Crystal record: TiHfFe4 (F-43m)

TiHfFe4 was built from ScHfFe4 (F-43m; itself made from YZrFe4 by substitution) by replacing Sc by Ti.

How was it computed?
PBEsol: plane-wave DFT (VASP), gave the structure
PET-OMat-S: machine-learned potential, relaxed for itself

Computing times, on virtual CPUs of a shared server
Method | k-points | One run
PBEsol (VASP) | 10×10×10 | 4.8 min on 1 CPU
PET-OMat-S | n/a | under 1 s on 1 CPU
One run is the wall time to compute the 6-atom cell from scratch, at fixed geometry with those k-points, plus any analysis of its bands, orbitals and charges, which differs between methods.

Bulk TiHfFe4 was computed with parallel spins. At its relaxed geometry under PBEsol, one antiparallel start ends about 70 meV per magnetic atom higher, and no other order was tried.

What does the calculation predict?
Formation energy (eV/atom): PET-OMat-S gives −0.305
Volume per atom (Å³): PET-OMat-S gives 13.45
Bulk modulus (GPa): PET-OMat-S gives 119

What is known of its stability?
At 0 K, PET-OMat-S finds no imaginary vibration in a supercell of 48 atoms.

Where are the atoms?
data_TiHfFe4
_symmetry_space_group_name_H-M 'F-43m'
_symmetry_Int_Tables_number 216
_cell_length_a 6.762
_cell_length_b 6.762
_cell_length_c 6.762
_cell_angle_alpha 90
_cell_angle_beta 90
_cell_angle_gamma 90
loop_
_atom_site_label
_atom_site_fract_x
_atom_site_fract_y
_atom_site_fract_z
Ti1 0 0 0
Fe1 0.1253 0.1253 0.3747
Hf1 0.25 0.25 0.75